Relaxed structures: Pt

In pure Pt, every Pt atom was replaced by Rh or Pd. Each began in the structure of Pt, and the atoms and the lattice relaxed within its symmetry.

Pt (P63/mmc), relaxed in rev-vdW-DF2 (VASP):
{"group": "P6_3/mmc", "cell": {"a": 2.747, "c": 4.746}, "sites": [["Pt", "2c", "1/3", "2/3", 0.25]]}

Rh (P63/mmc), relaxed in rev-vdW-DF2 (VASP):
{"group": "P6_3/mmc", "cell": {"a": 2.708, "c": 4.359}, "sites": [["Rh", "2c", "1/3", "2/3", 0.25]]}

Rh (P63/mmc), relaxed in PW91 (SIESTA):
{"group": "P6_3/mmc", "cell": {"a": 2.729, "c": 4.4}, "sites": [["Rh", "2c", "1/3", "2/3", 0.25]]}

Pd (P63/mmc), relaxed in rev-vdW-DF2 (VASP):
{"group": "P6_3/mmc", "cell": {"a": 2.744, "c": 4.601}, "sites": [["Pd", "2c", "1/3", "2/3", 0.25]]}
